Relaxed structures: NbW7

One point defect at a time was put into NbW7: Nb vacancy; W-on-Nb antisite; Nb-on-W antisite (site 2 of 3). The perfect cell has 32 atoms. Its lattice was held, and the atoms relaxed.

NbW7 (R-3m), relaxed in r2SCAN:
{"group": "R-3m", "cell": {"a": 9.002, "c": 11.019}, "sites": [["Nb", "6c", 0, 0, 0.1257], ["W", "6c", 0, 0, 0.376], ["W", "18h", 0.0013, 0.5007, 0.1247], ["W", "18h", 0.0015, 0.5007, 0.3747]]}

NbW7 (R-3m), relaxed in PBEsol:
{"group": "R-3m", "cell": {"a": 8.956, "c": 10.961}, "sites": [["Nb", "6c", 0, 0, 0.1255], ["W", "6c", 0, 0, 0.3758], ["W", "18h", 0.0011, 0.5005, 0.1247], ["W", "18h", 0.0013, 0.5006, 0.3747]]}

A neutral Nb vacancy in NbW7 (R-3m), 32-atom cell, relaxed in r2SCAN:
{"group": "R3m", "cell": {"a": 9.002, "c": 22.038}, "sites": [["Nb", "3a", 0, 0, 0.4369], ["Nb", "3a", 0, 0, 0.5627], ["Nb", "3a", 0, 0, 0.9412], ["W", "3a", 0, 0, 0.1866], ["W", "3a", 0, 0, 0.3116], ["W", "3a", 0, 0, 0.6882], ["W", "3a", 0, 0, 0.8118], ["W", "9b", 0.0004, 0.5002, 0.3134], ["W", "9b", 0.0014, 0.5007, 0.9375], ["W", "9b", 0.002, 0.501, 0.6879], ["W", "9b", 0.0052, 0.5026, 0.8117], ["W", "9b", 0.167, 0.3339, 0.8957], ["W", "9b", 0.1673, 0.3345, 0.3957], ["W", "9b", 0.1681, 0.3362, 0.5207], ["W", "9b", 0.1685, 0.337, 0.7702]]}

A neutral Nb vacancy in NbW7 (R-3m), 32-atom cell, relaxed in PBEsol:
{"group": "R3m", "cell": {"a": 8.956, "c": 21.922}, "sites": [["Nb", "3a", 0, 0, 0.4371], ["Nb", "3a", 0, 0, 0.5626], ["Nb", "3a", 0, 0, 0.9408], ["W", "3a", 0, 0, 0.1866], ["W", "3a", 0, 0, 0.3117], ["W", "3a", 0, 0, 0.688], ["W", "3a", 0, 0, 0.812], ["W", "9b", 0, 0.5, 0.3134], ["W", "9b", 0.0009, 0.5005, 0.9375], ["W", "9b", 0.002, 0.501, 0.6879], ["W", "9b", 0.0047, 0.5024, 0.8117], ["W", "9b", 0.1669, 0.3338, 0.8957], ["W", "9b", 0.1672, 0.3344, 0.3957], ["W", "9b", 0.1678, 0.3356, 0.5208], ["W", "9b", 0.1684, 0.3368, 0.7702]]}

A neutral W-on-Nb antisite in NbW7 (R-3m), 32-atom cell, relaxed in r2SCAN:
{"group": "R3m", "cell": {"a": 9.002, "c": 22.038}, "sites": [["Nb", "3a", 0, 0, 0.437], ["Nb", "3a", 0, 0, 0.5629], ["Nb", "3a", 0, 0, 0.9377], ["W", "3a", 0, 0, 0.063], ["W", "3a", 0, 0, 0.1873], ["W", "3a", 0, 0, 0.312], ["W", "3a", 0, 0, 0.6882], ["W", "3a", 0, 0, 0.812], ["W", "9b", 0.0005, 0.5002, 0.6876], ["W", "9b", 0.0008, 0.5004, 0.3128], ["W", "9b", 0.0018, 0.5009, 0.9377], ["W", "9b", 0.0021, 0.501, 0.8125], ["W", "9b", 0.1669, 0.3338, 0.7708], ["W", "9b", 0.1673, 0.3347, 0.3957], ["W", "9b", 0.1674, 0.3347, 0.8957], ["W", "9b", 0.1677, 0.3353, 0.5206]]}

A neutral W-on-Nb antisite in NbW7 (R-3m), 32-atom cell, relaxed in PBEsol:
{"group": "R3m", "cell": {"a": 8.956, "c": 21.922}, "sites": [["Nb", "3a", 0, 0, 0.4371], ["Nb", "3a", 0, 0, 0.5628], ["Nb", "3a", 0, 0, 0.9377], ["W", "3a", 0, 0, 0.0629], ["W", "3a", 0, 0, 0.1874], ["W", "3a", 0, 0, 0.3121], ["W", "3a", 0, 0, 0.6881], ["W", "3a", 0, 0, 0.8121], ["W", "9b", 0.0004, 0.5002, 0.6876], ["W", "9b", 0.0006, 0.5003, 0.3127], ["W", "9b", 0.0016, 0.5008, 0.9377], ["W", "9b", 0.0018, 0.5009, 0.8125], ["W", "9b", 0.1669, 0.3337, 0.7708], ["W", "9b", 0.1672, 0.3344, 0.3957], ["W", "9b", 0.1673, 0.3345, 0.8957], ["W", "9b", 0.1675, 0.3351, 0.5206]]}

A neutral Nb-on-W antisite (site 2 of 3) in NbW7 (R-3m), 32-atom cell, relaxed in r2SCAN:
32
Lattice="-4.5009 7.7958 0 4.5009 7.7958 0 0 -5.1972 -7.3461" pbc="T T T"
W 0.003 -0.002 -6.875
W -2.241 3.907 -6.889
W 2.24 3.904 -6.875
W -0.004 7.783 -6.889
W 0 2.588 -5.972
W -2.258 6.501 -5.972
W 2.259 6.502 -5.972
Nb 0 10.394 -5.962
W -2.242 1.294 -5.061
Nb -0.003 5.199 -5.059
W 0.003 -2.587 -5.048
W 2.242 1.291 -5.048
W 0.004 -0.002 -4.147
W -2.26 3.896 -4.132
W 2.261 3.892 -4.129
W -0.003 7.805 -4.132
W 0.013 2.595 -3.223
W -2.26 6.502 -3.221
W 2.26 6.487 -3.223
W -0.012 10.401 -3.207
Nb 0 5.197 -2.288
W -2.242 9.1 -2.299
Nb 2.244 9.099 -2.298
W 0 12.983 -2.299
Nb 0.009 -0.005 -1.381
W -2.259 3.906 -1.369
W 2.259 3.893 -1.37
W -0.012 7.799 -1.369
W 0.004 2.613 -0.452
W -2.241 6.491 -0.456
W 2.24 6.486 -0.452
W -0.003 10.396 -0.467

A neutral Nb-on-W antisite (site 2 of 3) in NbW7 (R-3m), 32-atom cell, relaxed in PBEsol:
32
Lattice="-4.4779 7.7559 0 4.4779 7.7559 0 0 -5.1706 -7.3072" pbc="T T T"
W -2.231 3.886 -6.852
W -0.003 7.745 -6.852
W 0.002 -0.001 -6.841
W 2.231 3.883 -6.84
W 0 2.577 -5.94
W -2.245 6.467 -5.94
W 2.246 6.468 -5.94
Nb 0 10.341 -5.932
W 0.003 -2.576 -5.022
W -2.232 1.288 -5.033
W 2.232 1.285 -5.022
Nb -0.003 5.172 -5.03
W 0.004 -0.002 -4.123
W -2.247 3.877 -4.11
W 2.248 3.873 -4.107
W -0.003 7.763 -4.11
W 0.011 2.582 -3.204
W -2.247 6.468 -3.203
W 2.247 6.455 -3.204
W -0.01 10.347 -3.192
Nb 0 5.171 -2.278
W -2.232 9.053 -2.286
Nb 2.234 9.051 -2.285
W 0 12.919 -2.286
Nb 0.007 -0.004 -1.373
W -2.246 3.885 -1.363
W 2.246 3.874 -1.364
W -0.01 7.758 -1.363
W 0.004 2.598 -0.451
W -2.231 6.459 -0.454
W 2.23 6.454 -0.451
W -0.003 10.343 -0.463
